Relaxed structures: Ni4GeSn

In Ni4GeSn at 7.5 GPa, every Ni atom was replaced by Co or Pd. Each began in the structure of Ni4GeSn, and the atoms and the lattice relaxed at 7.5 GPa within its symmetry.

Ni4GeSn (P-6m2), at 7.5 GPa, relaxed in LAK (VASP):
{"group": "P-6m2", "cell": {"a": 4.13, "c": 5.131}, "sites": [["Ge", "1d", "1/3", "2/3", 0.5], ["Ni", "1b", 0, 0, 0.5], ["Ni", "1c", "1/3", "2/3", 0], ["Ni", "2i", "2/3", "1/3", 0.2567], ["Sn", "1a", 0, 0, 0]]}

Co4GeSn (P-6m2), at 7.5 GPa, relaxed in r2SCAN (VASP):
{"group": "P-6m2", "cell": {"a": 4.057, "c": 4.996}, "sites": [["Co", "1b", 0, 0, 0.5], ["Co", "1c", "1/3", "2/3", 0], ["Co", "2i", "2/3", "1/3", 0.2588], ["Ge", "1d", "1/3", "2/3", 0.5], ["Sn", "1a", 0, 0, 0]]}

Co4GeSn (P-6m2), at 7.5 GPa, relaxed in PBEsol (VASP):
{"group": "P-6m2", "cell": {"a": 4.045, "c": 4.98}, "sites": [["Co", "1b", 0, 0, 0.5], ["Co", "1c", "1/3", "2/3", 0], ["Co", "2i", "2/3", "1/3", 0.2586], ["Ge", "1d", "1/3", "2/3", 0.5], ["Sn", "1a", 0, 0, 0]]}

Co4GeSn (P-6m2), at 7.5 GPa, relaxed in LAK (VASP):
{"group": "P-6m2", "cell": {"a": 4.105, "c": 5.056}, "sites": [["Co", "1b", 0, 0, 0.5], ["Co", "1c", "1/3", "2/3", 0], ["Co", "2i", "2/3", "1/3", 0.2582], ["Ge", "1d", "1/3", "2/3", 0.5], ["Sn", "1a", 0, 0, 0]]}

Pd4GeSn (P-6m2), at 7.5 GPa, relaxed in r2SCAN (VASP):
{"group": "P-6m2", "cell": {"a": 4.377, "c": 5.526}, "sites": [["Ge", "1d", "1/3", "2/3", 0.5], ["Pd", "1b", 0, 0, 0.5], ["Pd", "1c", "1/3", "2/3", 0], ["Pd", "2i", "2/3", "1/3", 0.253], ["Sn", "1a", 0, 0, 0]]}

Pd4GeSn (P-6m2), at 7.5 GPa, relaxed in PBEsol (VASP):
{"group": "P-6m2", "cell": {"a": 4.351, "c": 5.474}, "sites": [["Ge", "1d", "1/3", "2/3", 0.5], ["Pd", "1b", 0, 0, 0.5], ["Pd", "1c", "1/3", "2/3", 0], ["Pd", "2i", "2/3", "1/3", 0.2531], ["Sn", "1a", 0, 0, 0]]}

Pd4GeSn (P-6m2), at 7.5 GPa, relaxed in LAK (VASP):
{"group": "P-6m2", "cell": {"a": 4.445, "c": 5.655}, "sites": [["Ge", "1d", "1/3", "2/3", 0.5], ["Pd", "1b", 0, 0, 0.5], ["Pd", "1c", "1/3", "2/3", 0], ["Pd", "2i", "2/3", "1/3", 0.2527], ["Sn", "1a", 0, 0, 0]]}
